Crystal record: YZr3 (Pm-3m)

This crystal was built from Ce (Fm-3m) by replacing 75% of the Ce by Zr in an ordered pattern, then replacing Ce by Y.

We optimised the atoms and lattice with plane-wave PBE in VASP, keeping the symmetry. For comparison we relaxed it with the machine-learned potential MACE-MPA-0 and revPBE (ABINIT).

Computing times, on virtual CPUs of a shared server
Method | k-points | One run
PBE (VASP) | 8×8×8 | not given
revPBE (ABINIT) | 8×8×8 | 81 s on 2 CPUs
r2SCAN (VASP) | 8×8×8 | not given
MACE-MPA-0 | n/a | under 1 s on 1 CPU
One run is the wall time to compute the 4-atom cell from scratch, at fixed geometry with those k-points, plus any analysis of its bands, orbitals and charges, which differs between methods.

The density of states is a broadened average over interpolated bands, and can be 20% or more from the value at the Fermi level itself. The Fermi velocity is from interpolated bands, which at times puts it 10 to 20% too low.

The crystal is cubic (Pm-3m). Its primitive cell in fractional coordinates:
a, b, c = 4.634, 4.634, 4.634 Å; α, β, γ = 90°, 90°, 90°
Zr 0 0 0
Zr 0 0.5 0.5
Zr 0.5 0 0.5
Y 0.5 0.5 0

Formation energy (eV/atom): PBE gives 0.126, MACE-MPA-0 gives 0.120, revPBE gives 0.133
Volume per atom (Å³): PBE gives 24.88, MACE-MPA-0 gives 25.05, revPBE gives 25.48
Bulk modulus (GPa): PBE gives 73, MACE-MPA-0 gives 74
Density of states at E_F (states/eV per atom): PBE gives 1.74, revPBE gives 1.82
Shear modulus (GPa): PBE gives 28, MACE-MPA-0 gives 32
Debye temperature from elasticity (K): PBE gives 245, MACE-MPA-0 gives 263
Highest phonon at Γ (cm⁻¹): PBE gives 162, MACE-MPA-0 gives 105
Mean Fermi velocity (10⁵ m/s): PBE gives 3.5, revPBE gives 3.4

It has no band gap in PBE, and the states at the Fermi level are mainly Zr d.

At 0 K, PBE finds no imaginary vibration at the zone centre. In PBE it is unstable against its elements.